Relaxed structures: SiSe2F5

Shear strain was applied to SiSe2F5 between [100] and [010]. The strain is the decrease of the right angle between them, in hundredths of a radian. Indices refer to the conventional cell of the ordered crystal (C2/m). Only the atoms relaxed in the strained cells.

SiSe2F5 (C2/m), +0.75% shear strain between [100] and [010], relaxed in r2SCAN+D3(BJ):
{"group": "P-1", "cell": {"a": 3.516, "b": 5.24, "c": 7.031, "alpha": 94.85, "beta": 104.05, "gamma": 90.04}, "sites": [["F", "1d", 0.5, 0, 0], ["F", "2i", 0.0551, 0.2968, 0.1099], ["F", "2i", 0.1059, 0.8848, 0.2175], ["Se", "2i", 0.3057, 0.5181, 0.6143], ["Si", "1a", 0, 0, 0]]}

SiSe2F5 (C2/m), +0.75% shear strain between [100] and [010], relaxed in rVV10:
{"group": "P-1", "cell": {"a": 3.587, "b": 5.265, "c": 7.077, "alpha": 94.63, "beta": 104.25, "gamma": 90.04}, "sites": [["F", "1d", 0.5, 0, 0], ["F", "2i", 0.0563, 0.2989, 0.1122], ["F", "2i", 0.1063, 0.8813, 0.2182], ["Se", "2i", 0.3066, 0.5216, 0.6161], ["Si", "1a", 0, 0, 0]]}

SiSe2F5 (C2/m), +0.75% shear strain between [100] and [010], relaxed in HSE06+D3(BJ):
{"group": "P-1", "cell": {"a": 3.502, "b": 5.302, "c": 6.987, "alpha": 94.25, "beta": 104.08, "gamma": 90.03}, "sites": [["F", "1d", 0.5, 0, 0], ["F", "2i", 0.0554, 0.2904, 0.111], ["F", "2i", 0.1062, 0.8822, 0.218], ["Se", "2i", 0.3054, 0.5116, 0.6138], ["Si", "1a", 0, 0, 0]]}

SiSe2F5 (C2/m), +1.5% shear strain between [100] and [010], relaxed in r2SCAN+D3(BJ):
{"group": "P-1", "cell": {"a": 3.516, "b": 5.24, "c": 7.018, "alpha": 94.85, "beta": 103.65, "gamma": 90.07}, "sites": [["F", "1d", 0.5, 0, 0], ["F", "2i", 0.0551, 0.2969, 0.1098], ["F", "2i", 0.1031, 0.8849, 0.2176], ["Se", "2i", 0.3042, 0.518, 0.6143], ["Si", "1a", 0, 0, 0]]}

SiSe2F5 (C2/m), +1.5% shear strain between [100] and [010], relaxed in rVV10:
{"group": "P-1", "cell": {"a": 3.587, "b": 5.265, "c": 7.064, "alpha": 94.62, "beta": 103.85, "gamma": 90.07}, "sites": [["F", "1d", 0.5, 0, 0], ["F", "2i", 0.0564, 0.2989, 0.1121], ["F", "2i", 0.1035, 0.8814, 0.2183], ["Se", "2i", 0.3051, 0.5216, 0.6161], ["Si", "1a", 0, 0, 0]]}

SiSe2F5 (C2/m), +1.5% shear strain between [100] and [010], relaxed in HSE06+D3(BJ):
{"group": "P-1", "cell": {"a": 3.502, "b": 5.302, "c": 6.974, "alpha": 94.25, "beta": 103.68, "gamma": 90.07}, "sites": [["F", "1d", 0.5, 0, 0], ["F", "2i", 0.0552, 0.2905, 0.1108], ["F", "2i", 0.1034, 0.8824, 0.2181], ["Se", "2i", 0.3039, 0.5116, 0.6138], ["Si", "1a", 0, 0, 0]]}

SiSe2F5 (C2/m), +2.25% shear strain between [100] and [010], relaxed in r2SCAN+D3(BJ):
{"group": "P-1", "cell": {"a": 3.517, "b": 5.24, "c": 7.006, "alpha": 94.85, "beta": 103.24, "gamma": 90.11}, "sites": [["F", "1d", 0.5, 0, 0], ["F", "2i", 0.0551, 0.297, 0.1095], ["F", "2i", 0.1003, 0.8853, 0.2177], ["Se", "2i", 0.3027, 0.518, 0.6143], ["Si", "1a", 0, 0, 0]]}

SiSe2F5 (C2/m), +2.25% shear strain between [100] and [010], relaxed in rVV10:
{"group": "P-1", "cell": {"a": 3.587, "b": 5.265, "c": 7.051, "alpha": 94.62, "beta": 103.44, "gamma": 90.11}, "sites": [["F", "1d", 0.5, 0, 0], ["F", "2i", 0.0565, 0.299, 0.1118], ["F", "2i", 0.1007, 0.8817, 0.2184], ["Se", "2i", 0.3036, 0.5215, 0.6161], ["Si", "1a", 0, 0, 0]]}

SiSe2F5 (C2/m), +2.25% shear strain between [100] and [010], relaxed in HSE06+D3(BJ):
{"group": "P-1", "cell": {"a": 3.502, "b": 5.302, "c": 6.961, "alpha": 94.25, "beta": 103.27, "gamma": 90.1}, "sites": [["F", "1d", 0.5, 0, 0], ["F", "2i", 0.0549, 0.2906, 0.1105], ["F", "2i", 0.1006, 0.8828, 0.2182], ["Se", "2i", 0.3024, 0.5112, 0.6138], ["Si", "1a", 0, 0, 0]]}
